Relaxed structures: Cu5AuSn2

The amount of Pb in Cu5AuSn2 was varied, by putting it in place of one Sn atom (site 2 of 2) in cells of 32 and 16 atoms. In each cell the atoms and the lattice relaxed.

Pb substituting for Sn (site 2 of 2) in Cu5AuSn2 (Amm2), 12.5% Pb, relaxed in r2SCAN:
{"group": "Cmm2", "cell": {"a": 8.617, "b": 11.616, "c": 9.699}, "sites": [["Au", "4c", 0.25, 0.25, 0.3315], ["Au", "4d", 0.2481, 0.5, 0.8462], ["Cu", "2a", 0, 0, 0.1476], ["Cu", "2b", 0, 0.5, 0.1637], ["Cu", "4e", 0, 0.1234, 0.9255], ["Cu", "4e", 0, 0.1501, 0.4315], ["Cu", "4e", 0, 0.2576, 0.6601], ["Cu", "4e", 0, 0.38, 0.4193], ["Cu", "4e", 0, 0.3809, 0.9291], ["Cu", "8f", 0.2457, 0.3585, 0.5765], ["Cu", "8f", 0.2494, 0.1116, 0.0853], ["Pb", "2a", 0, 0, 0.6502], ["Sn", "2b", 0, 0.5, 0.6576], ["Sn", "4c", 0.25, 0.25, 0.8325], ["Sn", "4d", 0.2379, 0, 0.3379], ["Sn", "4e", 0, 0.2515, 0.1532]]}

Pb substituting for Sn (site 2 of 2) in Cu5AuSn2 (Amm2), 12.5% Pb, relaxed in PBE:
{"group": "Cmm2", "cell": {"a": 8.732, "b": 11.814, "c": 9.782}, "sites": [["Au", "4c", 0.25, 0.25, 0.3302], ["Au", "4d", 0.2478, 0.5, 0.8451], ["Cu", "2a", 0, 0, 0.1491], ["Cu", "2b", 0, 0.5, 0.1659], ["Cu", "4e", 0, 0.1213, 0.9251], ["Cu", "4e", 0, 0.1526, 0.4316], ["Cu", "4e", 0, 0.2579, 0.6617], ["Cu", "4e", 0, 0.3801, 0.4176], ["Cu", "4e", 0, 0.3829, 0.9295], ["Cu", "8f", 0.2453, 0.3578, 0.5764], ["Cu", "8f", 0.2496, 0.1109, 0.0854], ["Pb", "2a", 0, 0, 0.6492], ["Sn", "2b", 0, 0.5, 0.6568], ["Sn", "4c", 0.25, 0.25, 0.8339], ["Sn", "4d", 0.2363, 0, 0.3394], ["Sn", "4e", 0, 0.2511, 0.1519]]}

Pb substituting for Sn (site 2 of 2) in Cu5AuSn2 (Amm2), 25% Pb, relaxed in r2SCAN:
16
Lattice="0 -5.8115 0 4.2699 -2.9057 4.9596 -4.2699 2.9057 4.9596" pbc="T T T"
Cu 0 -4.517 0.54
Cu 0 -1.295 0.54
Pb 0 0 3.426
Cu 0 -2.906 3.924
Cu -2.174 -4.194 4.11
Cu 2.174 -4.194 4.11
Cu -2.174 -1.618 4.11
Cu 2.174 -1.618 4.11
Cu 0 -4.512 5.908
Cu 0 -1.299 5.908
Au -2.085 -2.906 6.44
Au 2.085 -2.906 6.44
Sn 2.339 -5.811 6.639
Sn -2.339 0 6.639
Cu 0 0 8.202
Sn 0 -2.906 8.309

Pb substituting for Sn (site 2 of 2) in Cu5AuSn2 (Amm2), 25% Pb, relaxed in PBE:
16
Lattice="0 -5.9086 0 4.3213 -2.9543 5.0162 -4.3213 2.9543 5.0162" pbc="T T T"
Cu 0 -4.613 0.548
Cu 0 -1.296 0.548
Pb 0 0 3.436
Cu 0 -2.954 4.019
Cu -2.203 -4.264 4.152
Cu 2.203 -4.264 4.152
Cu -2.203 -1.644 4.152
Cu 2.203 -1.644 4.152
Cu 0 -4.61 5.983
Cu 0 -1.298 5.983
Au -2.085 -2.954 6.5
Au 2.085 -2.954 6.5
Sn 2.393 -5.909 6.715
Sn -2.393 0 6.715
Cu 0 0 8.289
Sn 0 -2.954 8.414
